Relaxed structures: SnSi7C8

In SnSi7C8, one Si atom in 14 (site 5 of 7) was replaced by In or Sb. All runs used one cell of 32 atoms, in which the atoms and the lattice relaxed.

In substituting for Si (site 5 of 7) in SnSi7C8 (Cm), 1 in 14, spin-polarized, relaxed in r2SCAN (VASP):
32
Lattice="0.0001 6.3158 -0.0002 1.402 3.1581 -5.3148 -10.7709 -1.5791 -0.0132" pbc="T T T"
In -3.392 3.158 -4.697
Si -3.445 6.315 -4.691
Si -6.164 4.762 -4.482
Si -6.161 7.869 -4.481
Sn -8.957 3.159 -4.273
Sn -9.02 6.316 -4.29
C -1.566 6.316 -4.202
C -1.317 3.158 -4.142
C -4.395 4.892 -3.938
C -4.394 7.739 -3.936
C -6.881 3.158 -3.719
C -6.984 6.314 -3.749
Si -1.182 1.575 -3.12
Si -1.174 4.741 -3.125
C 0.618 1.561 -2.51
C 0.631 4.755 -2.517
Si -4.204 1.562 -2.073
Si -4.202 4.754 -2.073
Si -6.885 3.157 -1.801
Si -6.923 6.316 -1.841
Si -9.71 1.581 -1.611
C -2.361 1.573 -1.579
Si -9.662 4.735 -1.605
C -2.351 4.743 -1.577
C -5.088 6.317 -1.511
C -5.032 3.157 -1.314
C -7.799 1.581 -1.109
C -7.775 4.735 -1.105
Si -1.981 3.153 -0.555
Si -1.916 6.321 -0.542
C -0.147 3.147 -0.212
C -0.089 6.328 -0.222

In substituting for Si (site 5 of 7) in SnSi7C8 (Cm), 1 in 14, spin-polarized, relaxed in PBEsol (VASP):
32
Lattice="0.0003 6.3131 -0.0014 1.4022 3.1578 -5.3115 -10.7676 -1.5788 -0.0117" pbc="T T T"
In -3.39 3.157 -4.693
Si -3.439 6.314 -4.69
Si -6.163 4.76 -4.482
Si -6.159 7.867 -4.481
Sn -8.953 3.158 -4.268
Sn -9.019 6.315 -4.287
C -1.564 6.313 -4.198
C -1.318 3.157 -4.139
C -4.391 4.888 -3.937
C -4.389 7.74 -3.937
C -6.88 3.158 -3.717
C -6.984 6.313 -3.748
Si -1.184 1.573 -3.116
Si -1.176 4.741 -3.121
C 0.619 1.56 -2.508
C 0.632 4.753 -2.517
Si -4.204 1.563 -2.071
Si -4.201 4.75 -2.07
Si -6.883 3.155 -1.799
Si -6.922 6.314 -1.84
Si -9.702 1.58 -1.609
C -2.362 1.572 -1.578
Si -9.651 4.733 -1.603
C -2.351 4.741 -1.576
C -5.086 6.315 -1.506
C -5.029 3.155 -1.313
C -7.798 1.581 -1.109
C -7.771 4.733 -1.105
Si -1.984 3.151 -0.554
Si -1.92 6.319 -0.544
C -0.147 3.145 -0.211
C -0.089 6.326 -0.222

Sb substituting for Si (site 5 of 7) in SnSi7C8 (Cm), 1 in 14, relaxed in r2SCAN (VASP):
32
Lattice="0.0005 6.3498 -0.0005 1.4026 3.1755 -5.317 -10.7066 -1.5883 0.0047" pbc="T T T"
Sb -3.427 3.174 -4.695
Si -3.405 6.35 -4.703
Si -6.129 4.785 -4.478
Si -6.129 7.915 -4.477
Sn -8.893 3.177 -4.266
Sn -8.939 6.347 -4.279
C -1.385 3.175 -4.16
C -1.547 6.349 -4.202
C -4.322 4.897 -3.939
C -4.323 7.802 -3.938
C -6.818 3.176 -3.709
C -6.889 6.35 -3.724
Si -1.176 1.56 -3.106
Si -1.171 4.79 -3.109
C 0.615 1.578 -2.522
C 0.624 4.772 -2.527
Si -4.178 1.586 -2.052
Si -4.175 4.764 -2.052
Si -6.896 0.001 -1.824
Si -6.844 3.174 -1.792
Si -9.652 1.588 -1.598
C -2.344 1.584 -1.571
Si -9.624 4.76 -1.595
C -2.337 4.766 -1.57
C -5.029 6.35 -1.457
C -4.996 3.174 -1.306
C -7.744 1.59 -1.097
C -7.73 4.76 -1.096
Si -1.952 3.171 -0.551
Si -1.896 6.353 -0.568
C -0.13 3.167 -0.204
C -0.093 6.357 -0.205

Sb substituting for Si (site 5 of 7) in SnSi7C8 (Cm), 1 in 14, relaxed in PBEsol (VASP):
32
Lattice="0.0002 6.3485 -0.0001 1.4036 3.1744 -5.3182 -10.6996 -1.5874 0.0087" pbc="T T T"
Sb -3.422 3.174 -4.696
Si -3.399 6.348 -4.704
Si -6.126 4.783 -4.479
Si -6.126 7.914 -4.478
Sn -8.885 3.177 -4.262
Sn -8.934 6.345 -4.276
C -1.378 3.174 -4.159
C -1.543 6.348 -4.201
C -4.319 4.897 -3.936
C -4.319 7.8 -3.936
C -6.812 3.175 -3.706
C -6.886 6.348 -3.722
Si -1.175 1.559 -3.105
Si -1.17 4.79 -3.108
C 0.619 1.577 -2.522
C 0.628 4.771 -2.527
Si -4.177 1.588 -2.051
Si -4.174 4.76 -2.05
Si -6.894 0.001 -1.822
Si -6.84 3.173 -1.788
Si -9.639 1.588 -1.594
C -2.343 1.584 -1.571
Si -9.61 4.76 -1.591
C -2.336 4.764 -1.569
C -5.027 6.349 -1.459
C -4.992 3.174 -1.303
C -7.738 1.59 -1.094
C -7.724 4.759 -1.093
Si -1.956 3.171 -0.55
Si -1.898 6.352 -0.568
C -0.13 3.166 -0.203
C -0.092 6.357 -0.203
